Al3NbMo4 (P4/mmm)

This crystal was modelled from Ta3NbMo4 (P4/mmm) by replacing Ta by Al.

Method
Structure relaxed by r2SCAN in the program VASP. Relaxed separately: PBEsol (VASP) and the machine-learned potential PET-OMat-S.

Computing times, on virtual CPUs of a shared Intel Xeon server
Method | k-points | One run
r2SCAN (VASP) | 8×8×5 | not given
r2SCAN (GPAW) | 8×8×5 | 2.8 min on 6 CPUs
PBEsol (VASP) | 8×8×5 | not given
mBEEF (VASP) | 8×8×5 | not given
rSCAN (VASP) | 8×8×5 | not given
PET-OMat-S | n/a | under 1 s on 1 CPU
One run is the wall time to compute the 8-atom cell from scratch, at fixed geometry with those k-points, plus any analysis of its bands, orbitals and charges, which differs between methods.

The density of states is a broadened average over interpolated bands, and can be 20% or more from the value at the Fermi level itself.

Structure
{"space_group": "P4/mmm (No. 123)", "abc_angstrom": [4.681, 4.681, 5.745], "angles": [90, 90, 90], "sites": [["Nb", "1d", 0.5, 0.5, 0.5], ["Mo", "4i", 0, 0.5, 0.2192], ["Al", "1a", 0, 0, 0], ["Al", "1b", 0, 0, 0.5], ["Al", "1c", 0.5, 0.5, 0]]}

Stability
At 0 K, PET-OMat-S finds no imaginary vibration in a supercell of 64 atoms.

Properties
Property | Method and value
Formation energy (eV/atom) | r2SCAN gives −0.080, PBEsol gives −0.043, PET-OMat-S gives −0.044
Volume per atom (Å³) | r2SCAN gives 15.74, PBEsol gives 15.48, PET-OMat-S gives 15.91
Bulk modulus (GPa) | PET-OMat-S gives 163
Density of states at E_F (states/eV per atom) | r2SCAN gives 0.60, PBEsol gives 0.66

It has no band gap in r2SCAN, and the states at the Fermi level are mainly Mo d.